Relaxed structures: GeSi3

In strained GeSi3, one Si atom in 21 (next to 3 Ge and 1 Si) was replaced by P or In. All runs used one cell of 28 atoms, in which the atoms and the lattice normal to the strained plane relaxed.

GeSi3 (R3m), under +1.5% of biaxial strain in the (0001) plane ({111} on the underlying cubic axes), relaxed in PBE (GPAW):
{"group": "R3m", "cell": {"a": 3.978, "c": 19.086}, "sites": [["Ge", "3a", 0, 0, 0.7505], ["Si", "3a", 0, 0, 0.1263], ["Si", "3a", 0, 0, 0.2504], ["Si", "3a", 0, 0, 0.6229]]}

P substituting for Si (next to 3 Ge and 1 Si) in GeSi3 (R3m), under +1.5% of biaxial strain in the (0001) plane ({111} on the underlying cubic axes), 1 in 21, relaxed in PBE (GPAW):
{"group": "R3", "cell": {"a": 10.525, "c": 18.982}, "sites": [["Ge", "3a", 0, 0, 0.7506], ["Ge", "9b", 0.0491, 0.8117, 0.4166], ["Ge", "9b", 0.1411, 0.4268, 0.7507], ["P", "3a", 0, 0, 0.1261], ["Si", "3a", 0, 0, 0.2491], ["Si", "3a", 0, 0, 0.6231], ["Si", "9b", 0.0459, 0.8078, 0.793], ["Si", "9b", 0.047, 0.8087, 0.9171], ["Si", "9b", 0.048, 0.8096, 0.2882], ["Si", "9b", 0.1424, 0.429, 0.2517], ["Si", "9b", 0.1439, 0.4306, 0.6222], ["Si", "9b", 0.1449, 0.429, 0.1274]]}

In substituting for Si (next to 3 Ge and 1 Si) in GeSi3 (R3m), under +1.5% of biaxial strain in the (0001) plane ({111} on the underlying cubic axes), 1 in 21, relaxed in PBE (GPAW):
{"group": "R3", "cell": {"a": 10.525, "c": 19.34}, "sites": [["Ge", "3a", 0, 0, 0.75], ["Ge", "9b", 0.045, 0.8054, 0.4174], ["Ge", "9b", 0.1319, 0.4138, 0.7467], ["In", "3a", 0, 0, 0.128], ["Si", "3a", 0, 0, 0.2595], ["Si", "3a", 0, 0, 0.6224], ["Si", "9b", 0.0469, 0.8112, 0.7944], ["Si", "9b", 0.0481, 0.8086, 0.2917], ["Si", "9b", 0.0493, 0.8105, 0.9176], ["Si", "9b", 0.141, 0.4247, 0.6218], ["Si", "9b", 0.1423, 0.4313, 0.1254], ["Si", "9b", 0.1441, 0.4284, 0.2483]]}
